Tetragonal SrLaSi4 from first principles

The starting structure is a calculated one from the Open Quantum Materials Database.

We optimised the atoms and lattice with plane-wave r2SCAN in our DFT code, keeping the symmetry. For comparison we relaxed it with PBEsol (our DFT code).

Computing times, on virtual CPUs of a shared AMD EPYC server
Method | k-points | One run
r2SCAN (our DFT code) | 9×9×9 | 66 s on 1 CPU
PBEsol (our DFT code) | 9×9×9 | 35 s on 1 CPU
r2SCAN+D3(BJ) (GPAW) | 9×9×9 | not given
rMS-RPBEl (VASP) | 9×9×9 | not given
HSE06 (our DFT code) | 7×7×7 | 54 s on 4 CPUs
HISS (our DFT code) | 7×7×7 | 64 s on 4 CPUs
One run is the wall time to compute the 6-atom cell from scratch, at fixed geometry with those k-points, plus any analysis of its bands, orbitals and charges, which differs between methods.

The plasma energy is the unscreened one, from the bands' slopes on the Fermi surface, which was sampled on a fine grid of its own, and not on the k-mesh. It is not the plasmon's energy, which is shifted by transitions between bands. Among metals that have been measured, Drude fits to optical data mostly come within 10% of such values for simple and noble metals. They are up to about 40% lower for transition metals and their compounds, and lower still for strongly correlated ones. The mean over directions is a root mean square, and can be far from the value in any one direction: here the values in the basal plane and along c differ by a factor of up to 1.7. The resistivity is only the part that phonons cause in a perfect, ordered crystal, by the Boltzmann equation with harmonic phonons and no thermal expansion. In tests, half of 74 compounds measured 1.1 to 2 times r2SCAN's value, or 1.2 to 2.1 times PBEsol's, in part from their defects. A quarter measured more, carbides often several times as much, and a few about a third less than was computed. The mean over directions is the inverse of the mean conductivity, and is near a polycrystal's value.

{"space_group": "I-4m2 (No. 119)", "abc_angstrom": [4.449, 4.449, 13.588], "angles": [90, 90, 90], "sites": [["Si", "4e", 0, 0, 0.4134], ["Si", "4f", 0, 0.5, 0.1657], ["Sr", "2a", 0, 0, 0], ["La", "2d", 0.5, 0, 0.25]]}

Formation energy (eV/atom): r2SCAN gives −0.576, PBEsol gives −0.585
Volume per atom (Å³): r2SCAN gives 22.41, PBEsol gives 21.59
Resistivity from phonons at 300 K (mean over directions), in μΩ cm: r2SCAN gives 28.0, PBEsol gives 30.5
Drude plasma energy (mean over directions), in eV: r2SCAN gives 4.09, PBEsol gives 4.11

It has no band gap in r2SCAN. It has none in HSE06 or HISS either. Local-orbital vdW-DF2 in the program SIESTA disagrees on the volume per atom, giving 24.47 Å³.

At 0 K, r2SCAN finds no imaginary vibration in a supercell of 162 atoms.